Relaxed structures: KSnSb

Superlattices of KSnSb and KGeSb were built with (0001) interfaces. Each has n planes of Sn and then n of Ge, and n was varied. Each stands free: its atoms and lattice relaxed, so the two kinds of layer share one in-plane lattice. The two pure crystals are given unstrained, in the same structure.

KSnSb (P63mc), relaxed in PBEsol (our DFT code):
{"group": "P6_3mc", "cell": {"a": 4.378, "c": 12.939}, "sites": [["K", "2b", "1/3", "2/3", 0.9991], ["Sb", "2b", "1/3", "2/3", 0.6878], ["Sn", "2a", 0, 0, 0.2976]]}

KSnSb (P63mc), relaxed in LDA (VASP):
{"group": "P6_3mc", "cell": {"a": 4.344, "c": 12.627}, "sites": [["K", "2b", "1/3", "2/3", 0.9991], ["Sb", "2b", "1/3", "2/3", 0.6863], ["Sn", "2a", 0, 0, 0.2992]]}

KSnSb (P63mc), relaxed in TPSS (VASP):
{"group": "P6_3mc", "cell": {"a": 4.427, "c": 13.243}, "sites": [["K", "2b", "1/3", "2/3", 0.9992], ["Sb", "2b", "1/3", "2/3", 0.6886], ["Sn", "2a", 0, 0, 0.2967]]}

K2SnGeSb2 (P3m1), 1 + 1 superlattice, relaxed in PBEsol (our DFT code):
{"group": "P3m1", "cell": {"a": 4.257, "c": 12.86}, "sites": [["Ge", "1a", 0, 0, 0.2989], ["K", "1b", "1/3", "2/3", 0.4876], ["K", "1c", "2/3", "1/3", 0.0029], ["Sb", "1b", "1/3", "2/3", 0.1994], ["Sb", "1c", "2/3", "1/3", 0.6833], ["Sn", "1a", 0, 0, 0.7969]]}

K2SnGeSb2 (P3m1), 1 + 1 superlattice, relaxed in LDA (VASP):
{"group": "P3m1", "cell": {"a": 4.225, "c": 12.569}, "sites": [["Ge", "1a", 0, 0, 0.3002], ["K", "1b", "1/3", "2/3", 0.4875], ["K", "1c", "2/3", "1/3", 0.003], ["Sb", "1b", "1/3", "2/3", 0.198], ["Sb", "1c", "2/3", "1/3", 0.6818], ["Sn", "1a", 0, 0, 0.7985]]}

K2SnGeSb2 (P3m1), 1 + 1 superlattice, relaxed in TPSS (VASP):
{"group": "P3m1", "cell": {"a": 4.285, "c": 13.053}, "sites": [["Ge", "1a", 0, 0, 0.2987], ["K", "1b", "1/3", "2/3", 0.4876], ["K", "1c", "2/3", "1/3", 0.0025], ["Sb", "1b", "1/3", "2/3", 0.1996], ["Sb", "1c", "2/3", "1/3", 0.6837], ["Sn", "1a", 0, 0, 0.7968]]}

K2SnGeSb2 (P3m1), 2 + 2 superlattice, relaxed in r2SCAN (our DFT code):
{"group": "P3m1", "cell": {"a": 4.292, "c": 25.971}, "sites": [["Ge", "1a", 0, 0, 0.153], ["Ge", "1a", 0, 0, 0.3957], ["K", "1b", "1/3", "2/3", 0.2473], ["K", "1b", "1/3", "2/3", 0.7475], ["K", "1c", "2/3", "1/3", 0.005], ["K", "1c", "2/3", "1/3", 0.4901], ["Sb", "1b", "1/3", "2/3", 0.1038], ["Sb", "1b", "1/3", "2/3", 0.5885], ["Sb", "1c", "2/3", "1/3", 0.3465], ["Sb", "1c", "2/3", "1/3", 0.8456], ["Sn", "1a", 0, 0, 0.6444], ["Sn", "1a", 0, 0, 0.9016]]}

K2SnGeSb2 (P3m1), 2 + 2 superlattice, relaxed in PBEsol (our DFT code):
{"group": "P3m1", "cell": {"a": 4.256, "c": 25.73}, "sites": [["Ge", "1a", 0, 0, 0.1532], ["Ge", "1a", 0, 0, 0.3958], ["K", "1b", "1/3", "2/3", 0.2474], ["K", "1b", "1/3", "2/3", 0.7477], ["K", "1c", "2/3", "1/3", 0.0052], ["K", "1c", "2/3", "1/3", 0.4901], ["Sb", "1b", "1/3", "2/3", 0.1035], ["Sb", "1b", "1/3", "2/3", 0.588], ["Sb", "1c", "2/3", "1/3", 0.346], ["Sb", "1c", "2/3", "1/3", 0.8452], ["Sn", "1a", 0, 0, 0.6448], ["Sn", "1a", 0, 0, 0.9021]]}

K2SnGeSb2 (P3m1), 2 + 2 superlattice, relaxed in TPSS (VASP):
{"group": "P3m1", "cell": {"a": 4.284, "c": 26.115}, "sites": [["Ge", "1a", 0, 0, 0.153], ["Ge", "1a", 0, 0, 0.3957], ["K", "1b", "1/3", "2/3", 0.2473], ["K", "1b", "1/3", "2/3", 0.7477], ["K", "1c", "2/3", "1/3", 0.005], ["K", "1c", "2/3", "1/3", 0.4902], ["Sb", "1b", "1/3", "2/3", 0.1036], ["Sb", "1b", "1/3", "2/3", 0.5882], ["Sb", "1c", "2/3", "1/3", 0.3461], ["Sb", "1c", "2/3", "1/3", 0.8454], ["Sn", "1a", 0, 0, 0.6447], ["Sn", "1a", 0, 0, 0.902]]}

KGeSb (P63mc), relaxed in PBEsol (our DFT code):
{"group": "P6_3mc", "cell": {"a": 4.126, "c": 12.777}, "sites": [["Ge", "2a", 0, 0, 0.2987], ["K", "2b", "1/3", "2/3", 0.9902], ["Sb", "2b", "1/3", "2/3", 0.6957]]}

KGeSb (P63mc), relaxed in LDA (VASP):
{"group": "P6_3mc", "cell": {"a": 4.098, "c": 12.503}, "sites": [["Ge", "2a", 0, 0, 0.2999], ["K", "2b", "1/3", "2/3", 0.9903], ["Sb", "2b", "1/3", "2/3", 0.6943]]}

KGeSb (P63mc), relaxed in TPSS (VASP):
{"group": "P6_3mc", "cell": {"a": 4.136, "c": 12.875}, "sites": [["Ge", "2a", 0, 0, 0.2989], ["K", "2b", "1/3", "2/3", 0.99], ["Sb", "2b", "1/3", "2/3", 0.6956]]}
